Relaxed structures: Ba2ZnTe2F2

Shear strain was applied to Ba2ZnTe2F2 between [001] and [100]. The strain is the decrease of the right angle between them, in hundredths of a radian. Indices refer to the conventional cell of the ordered crystal (P-4m2). Only the atoms relaxed in the strained cells.

Ba2ZnTe2F2 (P-4m2), +1.12% shear strain between [001] and [100], relaxed in r2SCAN:
{"group": "Pm", "cell": {"a": 4.439, "b": 4.438, "c": 9.534, "beta": 90.64}, "sites": [["Ba", "1a", 0.4987, 0, 0.3463], ["Ba", "1b", 0.0011, 0.5, 0.6537], ["F", "1a", 0.0006, 0, 0.5], ["F", "1b", 0.4992, 0.5, 0.5], ["Te", "1a", 0.4997, 0, 0.839], ["Te", "1b", 0.9988, 0.5, 0.161], ["Zn", "1a", 0.002, 0, 0]]}

Ba2ZnTe2F2 (P-4m2), +1.12% shear strain between [001] and [100], relaxed in PBEsol:
{"group": "Pm", "cell": {"a": 4.385, "b": 4.385, "c": 9.396, "beta": 90.64}, "sites": [["Ba", "1a", 0.4986, 0, 0.3453], ["Ba", "1b", 0.0009, 0.5, 0.6547], ["F", "1a", 0.0005, 0, 0.5], ["F", "1b", 0.499, 0.5, 0.5], ["Te", "1a", 0.4999, 0, 0.8379], ["Te", "1b", 0.9984, 0.5, 0.162], ["Zn", "1a", 0.0026, 0, 0]]}

Ba2ZnTe2F2 (P-4m2), +2.25% shear strain between [001] and [100], relaxed in r2SCAN:
{"group": "Pm", "cell": {"a": 4.439, "b": 4.438, "c": 9.534, "beta": 91.29}, "sites": [["Ba", "1a", 0.4974, 0, 0.3463], ["Ba", "1b", 0.0022, 0.5, 0.6537], ["F", "1a", 0.0011, 0, 0.5], ["F", "1b", 0.4984, 0.5, 0.5], ["Te", "1a", 0.4994, 0, 0.839], ["Te", "1b", 0.9976, 0.5, 0.1609], ["Zn", "1a", 0.004, 0, 0]]}

Ba2ZnTe2F2 (P-4m2), +2.25% shear strain between [001] and [100], relaxed in PBEsol:
{"group": "Pm", "cell": {"a": 4.386, "b": 4.385, "c": 9.397, "beta": 91.29}, "sites": [["Ba", "1a", 0.4972, 0, 0.3453], ["Ba", "1b", 0.0019, 0.5, 0.6547], ["F", "1a", 0.001, 0, 0.5], ["F", "1b", 0.4981, 0.5, 0.5], ["Te", "1a", 0.4999, 0, 0.838], ["Te", "1b", 0.9968, 0.5, 0.162], ["Zn", "1a", 0.0052, 0, 0]]}

Ba2ZnTe2F2 (P-4m2), +3.38% shear strain between [001] and [100], relaxed in r2SCAN:
{"group": "Pm", "cell": {"a": 4.439, "b": 4.438, "c": 9.535, "beta": 91.94}, "sites": [["Ba", "1a", 0.4961, 0, 0.3464], ["Ba", "1b", 0.0033, 0.5, 0.6537], ["F", "1a", 0.0017, 0, 0.5], ["F", "1b", 0.4975, 0.5, 0.5001], ["Te", "1a", 0.4991, 0, 0.8391], ["Te", "1b", 0.9963, 0.5, 0.1608], ["Zn", "1a", 0.006, 0, 0]]}

Ba2ZnTe2F2 (P-4m2), +3.38% shear strain between [001] and [100], relaxed in PBEsol:
{"group": "Pm", "cell": {"a": 4.386, "b": 4.385, "c": 9.398, "beta": 91.94}, "sites": [["Ba", "1a", 0.4958, 0, 0.3454], ["Ba", "1b", 0.0028, 0.5, 0.6547], ["F", "1a", 0.0015, 0, 0.5], ["F", "1b", 0.4971, 0.5, 0.5], ["Te", "1a", 0.4998, 0, 0.838], ["Te", "1b", 0.9952, 0.5, 0.1618], ["Zn", "1a", 0.0078, 0, 0]]}
